Relaxed structures: W2SeTe3

One point defect at a time was put into a sheet of W2SeTe3: Te-on-Se antisite; W vacancy (next to 2 Se, 4 Te and 2 W). The perfect cell has 36 atoms. Its lattice was held, and the atoms relaxed.

A sheet of W2SeTe3, relaxed in r2SCAN:
36
Lattice="10.3355 6.2685 0 -10.3355 6.2685 0 0 0 16.9958" pbc="T T F"
Se -8.613 5.666 6.533
Se -5.168 5.666 6.533
Se -1.723 5.666 6.533
Se 1.723 5.666 6.533
Se 5.168 5.666 6.533
Se 8.613 5.666 6.533
Te -3.445 2.48 6.864
Te 0 2.48 6.864
Te 3.445 2.48 6.864
Te -3.445 8.749 6.864
Te 0 8.749 6.864
Te 3.445 8.749 6.864
W -6.89 6.265 8.278
W -3.445 6.265 8.278
W 0 6.265 8.278
W 3.445 6.265 8.278
W 6.89 6.265 8.278
W 0 12.534 8.278
W -5.168 4.042 8.483
W -1.723 4.042 8.483
W 1.723 4.042 8.483
W 5.168 4.042 8.483
W -1.723 10.311 8.483
W 1.723 10.311 8.483
Te -1.723 1.576 9.855
Te 1.723 1.576 9.855
Te -5.168 7.844 9.855
Te -1.723 7.844 9.855
Te 1.723 7.844 9.855
Te 5.168 7.844 9.855
Te -6.89 4.655 10.466
Te -3.445 4.655 10.466
Te 0 4.655 10.466
Te 3.445 4.655 10.466
Te 6.89 4.655 10.466
Te 0 10.924 10.466

A sheet of W2SeTe3, relaxed in PBEsol:
36
Lattice="10.1242 6.223 0 -10.1242 6.223 0 0 0 16.9958" pbc="T T F"
Se -8.437 5.614 6.521
Se -5.062 5.614 6.521
Se -1.687 5.614 6.521
Se 1.687 5.614 6.521
Se 5.062 5.614 6.521
Se 8.437 5.614 6.521
Te -3.375 2.444 6.863
Te 0 2.444 6.863
Te 3.375 2.444 6.863
Te -3.375 8.667 6.863
Te 0 8.667 6.863
Te 3.375 8.667 6.863
W 0 0.001 8.279
W -6.75 6.224 8.279
W -3.375 6.224 8.279
W 0 6.224 8.279
W 3.375 6.224 8.279
W 6.75 6.224 8.279
W -5.062 4.009 8.48
W -1.687 4.009 8.48
W 1.687 4.009 8.48
W 5.062 4.009 8.48
W -1.687 10.232 8.48
W 1.687 10.232 8.48
Te -1.687 1.581 9.862
Te 1.687 1.581 9.862
Te -5.062 7.804 9.862
Te -1.687 7.804 9.862
Te 1.687 7.804 9.862
Te 5.062 7.804 9.862
Te -6.75 4.634 10.474
Te -3.375 4.634 10.474
Te 0 4.634 10.474
Te 3.375 4.634 10.474
Te 6.75 4.634 10.474
Te 0 10.857 10.474

A sheet of W2SeTe3, relaxed in r2SCAN+rVV10:
36
Lattice="10.269 6.2461 0 -10.269 6.2461 0 0 0 16.9958" pbc="T T F"
Se -8.558 5.644 6.528
Se -5.135 5.644 6.528
Se -1.712 5.644 6.528
Se 1.712 5.644 6.528
Se 5.135 5.644 6.528
Se 8.558 5.644 6.528
Te -3.423 2.467 6.861
Te 0 2.467 6.861
Te 3.423 2.467 6.861
Te -3.423 8.713 6.861
Te 0 8.713 6.861
Te 3.423 8.713 6.861
W -6.846 6.244 8.279
W -3.423 6.244 8.279
W 0 6.244 8.279
W 3.423 6.244 8.279
W 6.846 6.244 8.279
W 0 12.49 8.279
W -5.135 4.027 8.482
W -1.712 4.027 8.482
W 1.712 4.027 8.482
W 5.135 4.027 8.482
W -1.712 10.273 8.482
W 1.712 10.273 8.482
Te -1.712 1.574 9.86
Te 1.712 1.574 9.86
Te -5.135 7.82 9.86
Te -1.712 7.82 9.86
Te 1.712 7.82 9.86
Te 5.135 7.82 9.86
Te -6.846 4.64 10.469
Te -3.423 4.64 10.469
Te 0 4.64 10.469
Te 3.423 4.64 10.469
Te 6.846 4.64 10.469
Te 0 10.886 10.469

A neutral Te-on-Se antisite in a sheet of W2SeTe3, 36-atom cell, relaxed in r2SCAN:
36
Lattice="10.3355 6.2685 0 -10.3355 6.2685 0 0 0 16.9958" pbc="T T F"
Te 1.723 5.671 6.28
Se -8.613 5.669 6.546
Se -5.167 5.664 6.55
Se -1.762 5.661 6.533
Se 5.207 5.661 6.533
Se 8.612 5.664 6.55
Te -3.448 2.48 6.877
Te -0.015 2.464 6.876
Te 3.46 2.464 6.876
Te -3.443 8.748 6.877
Te -0.021 8.761 6.872
Te 3.466 8.761 6.872
W -6.886 6.26 8.292
W -3.45 6.27 8.299
W -0.027 6.271 8.26
W 3.472 6.271 8.26
W 6.895 6.27 8.299
W -0.005 12.529 8.292
W -5.158 4.047 8.506
W -1.736 4.043 8.489
W 1.723 4.034 8.452
W 5.181 4.043 8.489
W -1.732 10.315 8.506
W 1.723 10.306 8.488
Te 1.723 7.831 9.832
Te -1.719 1.58 9.872
Te 1.723 1.586 9.855
Te -5.172 7.849 9.872
Te -1.72 7.843 9.869
Te 5.165 7.843 9.869
Te 0.01 4.661 10.447
Te 3.435 4.661 10.447
Te -6.894 4.651 10.479
Te -3.438 4.656 10.488
Te 6.883 4.656 10.488
Te 0.004 10.92 10.479

A neutral Te-on-Se antisite in a sheet of W2SeTe3, 36-atom cell, relaxed in PBEsol:
36
Lattice="10.1242 6.223 0 -10.1242 6.223 0 0 0 16.9958" pbc="T T F"
Te 1.687 5.619 6.275
Se -8.437 5.618 6.534
Se -5.062 5.612 6.538
Se -1.725 5.608 6.521
Se 5.1 5.608 6.521
Se 8.437 5.612 6.538
Te -3.377 2.444 6.874
Te -0.014 2.431 6.875
Te 3.388 2.431 6.875
Te -3.372 8.667 6.874
Te -0.021 8.679 6.871
Te 3.396 8.679 6.871
W -6.746 6.219 8.292
W -3.379 6.229 8.298
W -0.026 6.229 8.264
W 3.401 6.229 8.264
W 6.754 6.229 8.298
W 10.12 6.219 8.292
W -5.052 4.013 8.501
W -1.7 4.009 8.485
W 1.687 4.003 8.453
W 5.075 4.009 8.485
W -1.697 10.236 8.501
W 1.687 10.226 8.483
Te 1.687 7.789 9.842
Te -1.684 1.585 9.879
Te 1.687 1.591 9.863
Te -5.066 7.808 9.879
Te -1.685 7.802 9.877
Te 5.059 7.802 9.877
Te -6.753 4.629 10.485
Te -3.368 4.636 10.495
Te 0.008 4.639 10.458
Te 3.367 4.639 10.458
Te 6.742 4.636 10.495
Te 0.004 10.852 10.485

A neutral W vacancy (next to 2 Se, 4 Te and 2 W) in a sheet of W2SeTe3, 36-atom cell, relaxed in r2SCAN:
35
Lattice="10.3355 6.2685 0 -10.3355 6.2685 0 0 0 16.9958" pbc="T T F"
Se -5.214 5.65 6.55
Se 5.214 5.65 6.55
Se -8.65 5.751 6.528
Se 8.65 5.751 6.528
Te 0 9.02 6.569
Se -1.705 5.645 6.687
Se 1.705 5.645 6.687
Te -3.409 8.719 6.849
Te 3.409 8.719 6.849
Te -3.484 2.447 6.887
Te 3.484 2.447 6.887
Te 0 2.538 6.886
W 0 0.074 8.303
W -6.943 6.249 8.295
W -3.48 6.243 8.274
W 3.48 6.243 8.274
W 6.943 6.249 8.295
W -1.652 10.317 8.421
W 1.652 10.317 8.421
W -5.216 4.025 8.498
W -1.842 4.019 8.478
W 1.842 4.019 8.478
W 5.216 4.025 8.498
Te -1.52 7.828 9.803
Te 1.52 7.828 9.803
Te -1.762 1.575 9.908
Te 1.762 1.575 9.908
Te -5.097 7.823 9.896
Te 5.097 7.823 9.896
Te 0 4.57 10.37
Te 0 10.932 10.445
Te -6.96 4.606 10.456
Te 6.96 4.606 10.456
Te -3.491 4.668 10.482
Te 3.491 4.668 10.482

A neutral W vacancy (next to 2 Se, 4 Te and 2 W) in a sheet of W2SeTe3, 36-atom cell, relaxed in PBEsol:
35
Lattice="10.1242 6.223 0 -10.1242 6.223 0 0 0 16.9958" pbc="T T F"
Se -5.109 5.598 6.533
Se 5.109 5.598 6.533
Se -8.477 5.689 6.518
Se 8.477 5.689 6.518
Te 0 8.927 6.588
Se -1.633 5.622 6.687
Se 1.633 5.622 6.687
Te -3.403 2.421 6.885
Te 3.403 2.421 6.885
Te 0 2.505 6.887
Te -3.346 8.639 6.852
Te 3.346 8.639 6.852
W 0 0.072 8.304
W -6.8 6.211 8.292
W -3.414 6.204 8.276
W 3.414 6.204 8.276
W 6.8 6.211 8.292
W -1.626 10.226 8.422
W 1.626 10.226 8.422
W -5.101 3.99 8.491
W -1.782 3.999 8.48
W 1.782 3.999 8.48
W 5.101 3.99 8.491
Te -1.511 7.762 9.795
Te 1.511 7.762 9.795
Te -1.722 1.578 9.91
Te 1.722 1.578 9.91
Te -4.997 7.779 9.9
Te 4.997 7.779 9.9
Te 0 4.573 10.394
Te -6.812 4.585 10.46
Te -3.416 4.646 10.487
Te 3.416 4.646 10.487
Te 6.812 4.585 10.46
Te 0 10.847 10.453

A neutral W vacancy (next to 2 Se, 4 Te and 2 W) in a sheet of W2SeTe3, 36-atom cell, relaxed in r2SCAN+rVV10:
35
Lattice="10.269 6.2461 0 -10.269 6.2461 0 0 0 16.9958" pbc="T T F"
Se -5.179 5.628 6.544
Se 5.179 5.628 6.544
Se -8.594 5.725 6.524
Se 8.594 5.725 6.524
Te 0 8.971 6.576
Se -1.683 5.631 6.686
Se 1.683 5.631 6.686
Te -3.389 8.685 6.847
Te 3.389 8.685 6.847
Te -3.459 2.437 6.883
Te 3.459 2.437 6.883
Te 0 2.526 6.883
W 0 0.072 8.303
W -6.896 6.228 8.294
W -3.458 6.223 8.275
W 3.458 6.223 8.275
W 6.896 6.228 8.294
W -1.644 10.276 8.423
W 1.644 10.276 8.423
W -5.18 4.01 8.496
W -1.823 4.008 8.478
W 1.823 4.008 8.478
W 5.18 4.01 8.496
Te -1.514 7.796 9.805
Te 1.514 7.796 9.805
Te -1.75 1.573 9.908
Te 1.75 1.573 9.908
Te -5.065 7.798 9.899
Te 5.065 7.798 9.899
Te 0 4.561 10.379
Te 0 10.894 10.448
Te -6.913 4.593 10.458
Te 6.913 4.593 10.458
Te -3.466 4.653 10.484
Te 3.466 4.653 10.484
